Relaxed structures: MgCd2HgS4

Biaxial strain was applied to MgCd2HgS4 in the (001) plane. Positive strain is tensile. The atoms and the rest of the lattice relaxed, so that the only stress is the imposed one.

MgCd2HgS4 (I-42m), relaxed in mBEEF (VASP):
{"group": "I-42m", "cell": {"a": 5.84, "c": 11.737}, "sites": [["Cd", "4d", 0, 0.5, 0.25], ["Hg", "2b", 0, 0, 0.5], ["Mg", "2a", 0, 0, 0], ["S", "8i", 0.2405, 0.2405, 0.8781]]}

MgCd2HgS4 (I-42m), -1% biaxial strain in the (001) plane, relaxed in r2SCAN (our DFT code):
{"group": "I-42m", "cell": {"a": 5.768, "c": 11.861}, "sites": [["Cd", "4d", 0, 0.5, 0.25], ["Hg", "2b", 0, 0, 0.5], ["Mg", "2a", 0, 0, 0], ["S", "8i", 0.2407, 0.2407, 0.8772]]}

MgCd2HgS4 (I-42m), -1% biaxial strain in the (001) plane, relaxed in PBEsol (our DFT code):
{"group": "I-42m", "cell": {"a": 5.722, "c": 11.793}, "sites": [["Cd", "4d", 0, 0.5, 0.25], ["Hg", "2b", 0, 0, 0.5], ["Mg", "2a", 0, 0, 0], ["S", "8i", 0.2424, 0.2424, 0.8766]]}

MgCd2HgS4 (I-42m), -1% biaxial strain in the (001) plane, relaxed in mBEEF (VASP):
{"group": "I-42m", "cell": {"a": 5.782, "c": 11.89}, "sites": [["Cd", "4d", 0, 0.5, 0.25], ["Hg", "2b", 0, 0, 0.5], ["Mg", "2a", 0, 0, 0], ["S", "8i", 0.2404, 0.2404, 0.878]]}

MgCd2HgS4 (I-42m), -0.5% biaxial strain in the (001) plane, relaxed in r2SCAN (our DFT code):
{"group": "I-42m", "cell": {"a": 5.797, "c": 11.777}, "sites": [["Cd", "4d", 0, 0.5, 0.25], ["Hg", "2b", 0, 0, 0.5], ["Mg", "2a", 0, 0, 0], ["S", "8i", 0.2408, 0.2408, 0.8772]]}

MgCd2HgS4 (I-42m), -0.5% biaxial strain in the (001) plane, relaxed in PBEsol (our DFT code):
{"group": "I-42m", "cell": {"a": 5.751, "c": 11.71}, "sites": [["Cd", "4d", 0, 0.5, 0.25], ["Hg", "2b", 0, 0, 0.5], ["Mg", "2a", 0, 0, 0], ["S", "8i", 0.2425, 0.2425, 0.8766]]}

MgCd2HgS4 (I-42m), -0.5% biaxial strain in the (001) plane, relaxed in mBEEF (VASP):
{"group": "I-42m", "cell": {"a": 5.811, "c": 11.814}, "sites": [["Cd", "4d", 0, 0.5, 0.25], ["Hg", "2b", 0, 0, 0.5], ["Mg", "2a", 0, 0, 0], ["S", "8i", 0.2405, 0.2405, 0.8781]]}

MgCd2HgS4 (I-42m), +0.5% biaxial strain in the (001) plane, relaxed in r2SCAN (our DFT code):
{"group": "I-42m", "cell": {"a": 5.855, "c": 11.606}, "sites": [["Cd", "4d", 0, 0.5, 0.25], ["Hg", "2b", 0, 0, 0.5], ["Mg", "2a", 0, 0, 0], ["S", "8i", 0.2409, 0.2409, 0.8773]]}

MgCd2HgS4 (I-42m), +0.5% biaxial strain in the (001) plane, relaxed in PBEsol (our DFT code):
{"group": "I-42m", "cell": {"a": 5.809, "c": 11.54}, "sites": [["Cd", "4d", 0, 0.5, 0.25], ["Hg", "2b", 0, 0, 0.5], ["Mg", "2a", 0, 0, 0], ["S", "8i", 0.2426, 0.2426, 0.8767]]}

MgCd2HgS4 (I-42m), +0.5% biaxial strain in the (001) plane, relaxed in mBEEF (VASP):
{"group": "I-42m", "cell": {"a": 5.87, "c": 11.659}, "sites": [["Cd", "4d", 0, 0.5, 0.25], ["Hg", "2b", 0, 0, 0.5], ["Mg", "2a", 0, 0, 0], ["S", "8i", 0.2406, 0.2406, 0.8781]]}

MgCd2HgS4 (I-42m), +1% biaxial strain in the (001) plane, relaxed in r2SCAN (our DFT code):
{"group": "I-42m", "cell": {"a": 5.884, "c": 11.519}, "sites": [["Cd", "4d", 0, 0.5, 0.25], ["Hg", "2b", 0, 0, 0.5], ["Mg", "2a", 0, 0, 0], ["S", "8i", 0.241, 0.241, 0.8773]]}

MgCd2HgS4 (I-42m), +1% biaxial strain in the (001) plane, relaxed in PBEsol (our DFT code):
{"group": "I-42m", "cell": {"a": 5.837, "c": 11.453}, "sites": [["Cd", "4d", 0, 0.5, 0.25], ["Hg", "2b", 0, 0, 0.5], ["Mg", "2a", 0, 0, 0], ["S", "8i", 0.2427, 0.2427, 0.8767]]}

MgCd2HgS4 (I-42m), +1% biaxial strain in the (001) plane, relaxed in mBEEF (VASP):
{"group": "I-42m", "cell": {"a": 5.899, "c": 11.579}, "sites": [["Cd", "4d", 0, 0.5, 0.25], ["Hg", "2b", 0, 0, 0.5], ["Mg", "2a", 0, 0, 0], ["S", "8i", 0.2407, 0.2407, 0.8781]]}

MgCd2HgS4 (I-42m), +1% biaxial strain in the (001) plane, other dimensions held, relaxed in r2SCAN (our DFT code):
{"group": "I-42m", "cell": {"a": 5.884, "c": 11.694}, "sites": [["Cd", "4d", 0, 0.5, 0.25], ["Hg", "2b", 0, 0, 0.5], ["Mg", "2a", 0, 0, 0], ["S", "8i", 0.2411, 0.2411, 0.8772]]}

MgCd2HgS4 (I-42m), +1% biaxial strain in the (001) plane, other dimensions held, relaxed in PBEsol (our DFT code):
{"group": "I-42m", "cell": {"a": 5.837, "c": 11.625}, "sites": [["Cd", "4d", 0, 0.5, 0.25], ["Hg", "2b", 0, 0, 0.5], ["Mg", "2a", 0, 0, 0], ["S", "8i", 0.2428, 0.2428, 0.8766]]}

MgCd2HgS4 (I-42m), +1% biaxial strain in the (001) plane, other dimensions held, relaxed in mBEEF (VASP):
{"group": "I-42m", "cell": {"a": 5.899, "c": 11.737}, "sites": [["Cd", "4d", 0, 0.5, 0.25], ["Hg", "2b", 0, 0, 0.5], ["Mg", "2a", 0, 0, 0], ["S", "8i", 0.2406, 0.2406, 0.878]]}
